Relaxed structures: Mn3Ge

The amount of Ga in Mn3Ge was varied, by putting it in place of one Ge atom in cells of 24 and 16 atoms. In each cell the atoms and the lattice relaxed.

Ga substituting for Ge in Mn3Ge (P63/mmc), 16.7% Ga, spin-polarized, relaxed in PBEsol (VASP):
{"group": "R32", "cell": {"a": 8.803, "c": 12.305}, "sites": [["Ga", "3a", 0, 0, 0], ["Ge", "6c", 0, 0, 0.3336], ["Ge", "9e", 0, 0.6657, 0.5], ["Mn", "9d", 0, 0.4947, 0], ["Mn", "9e", 0, 0.1725, 0.5], ["Mn", "18f", 0.0004, 0.4936, 0.3333], ["Mn", "18f", 0.0005, 0.1724, 0.1669]]}

Ga substituting for Ge in Mn3Ge (P63/mmc), 25% Ga, spin-polarized, relaxed in PBEsol (VASP):
{"group": "P-6m2", "cell": {"a": 5.079, "c": 8.205}, "sites": [["Ga", "1e", "2/3", "1/3", 0], ["Ge", "1f", "2/3", "1/3", 0.5], ["Ge", "2h", "1/3", "2/3", 0.2471], ["Mn", "3j", 0.1584, 0.3168, 0], ["Mn", "3k", 0.1617, 0.3235, 0.5], ["Mn", "6n", 0.3221, 0.1611, 0.2506]]}
